Relaxed structures: TiRu

Biaxial strain was applied to TiRu in the (001) plane. Positive strain is tensile. The atoms and the rest of the lattice relaxed, so that the only stress is the imposed one.

TiRu (Pm-3m), relaxed in PBE+rVV10L (VASP):
{"group": "Pm-3m", "cell": {"a": 3.071}, "sites": [["Ru", "1b", 0.5, 0.5, 0.5], ["Ti", "1a", 0, 0, 0]]}

TiRu (Pm-3m), -0.5% biaxial strain in the (001) plane, relaxed in PBEsol (our DFT code):
{"group": "P4/mmm", "cell": {"a": 3.031, "c": 3.056}, "sites": [["Ru", "1d", 0.5, 0.5, 0.5], ["Ti", "1a", 0, 0, 0]]}

TiRu (Pm-3m), -0.5% biaxial strain in the (001) plane, relaxed in PBE+rVV10L (VASP):
{"group": "P4/mmm", "cell": {"a": 3.055, "c": 3.081}, "sites": [["Ru", "1d", 0.5, 0.5, 0.5], ["Ti", "1a", 0, 0, 0]]}

TiRu (Pm-3m), -0.5% biaxial strain in the (001) plane, relaxed in PBE (CP2K):
{"group": "P4/mmm", "cell": {"a": 3.066, "c": 3.091}, "sites": [["Ru", "1d", 0.5, 0.5, 0.5], ["Ti", "1a", 0, 0, 0]]}

TiRu (Pm-3m), +0.5% biaxial strain in the (001) plane, relaxed in PBEsol (our DFT code):
{"group": "P4/mmm", "cell": {"a": 3.061, "c": 3.037}, "sites": [["Ru", "1d", 0.5, 0.5, 0.5], ["Ti", "1a", 0, 0, 0]]}

TiRu (Pm-3m), +0.5% biaxial strain in the (001) plane, relaxed in PBE+rVV10L (VASP):
{"group": "P4/mmm", "cell": {"a": 3.086, "c": 3.061}, "sites": [["Ru", "1d", 0.5, 0.5, 0.5], ["Ti", "1a", 0, 0, 0]]}

TiRu (Pm-3m), +0.5% biaxial strain in the (001) plane, relaxed in PBE (CP2K):
{"group": "P4/mmm", "cell": {"a": 3.097, "c": 3.072}, "sites": [["Ru", "1d", 0.5, 0.5, 0.5], ["Ti", "1a", 0, 0, 0]]}

TiRu (Pm-3m), +1% biaxial strain in the (001) plane, relaxed in PBEsol (our DFT code):
{"group": "P4/mmm", "cell": {"a": 3.076, "c": 3.028}, "sites": [["Ru", "1d", 0.5, 0.5, 0.5], ["Ti", "1a", 0, 0, 0]]}

TiRu (Pm-3m), +1% biaxial strain in the (001) plane, relaxed in PBE+rVV10L (VASP):
{"group": "P4/mmm", "cell": {"a": 3.101, "c": 3.052}, "sites": [["Ru", "1d", 0.5, 0.5, 0.5], ["Ti", "1a", 0, 0, 0]]}

TiRu (Pm-3m), +1% biaxial strain in the (001) plane, relaxed in r2SCAN (our DFT code):
{"group": "P4/mmm", "cell": {"a": 3.097, "c": 3.051}, "sites": [["Ru", "1d", 0.5, 0.5, 0.5], ["Ti", "1a", 0, 0, 0]]}

TiRu (Pm-3m), +1% biaxial strain in the (001) plane, relaxed in PBE (CP2K):
{"group": "P4/mmm", "cell": {"a": 3.112, "c": 3.064}, "sites": [["Ru", "1d", 0.5, 0.5, 0.5], ["Ti", "1a", 0, 0, 0]]}

TiRu (Pm-3m), +1% biaxial strain in the (001) plane, other dimensions held, relaxed in PBEsol (our DFT code):
{"group": "P4/mmm", "cell": {"a": 3.076, "c": 3.046}, "sites": [["Ru", "1d", 0.5, 0.5, 0.5], ["Ti", "1a", 0, 0, 0]]}

TiRu (Pm-3m), +1% biaxial strain in the (001) plane, other dimensions held, relaxed in PBE+rVV10L (VASP):
{"group": "P4/mmm", "cell": {"a": 3.101, "c": 3.071}, "sites": [["Ru", "1d", 0.5, 0.5, 0.5], ["Ti", "1a", 0, 0, 0]]}

TiRu (Pm-3m), +1% biaxial strain in the (001) plane, other dimensions held, relaxed in PBE (CP2K):
{"group": "P4/mmm", "cell": {"a": 3.112, "c": 3.081}, "sites": [["Ru", "1d", 0.5, 0.5, 0.5], ["Ti", "1a", 0, 0, 0]]}
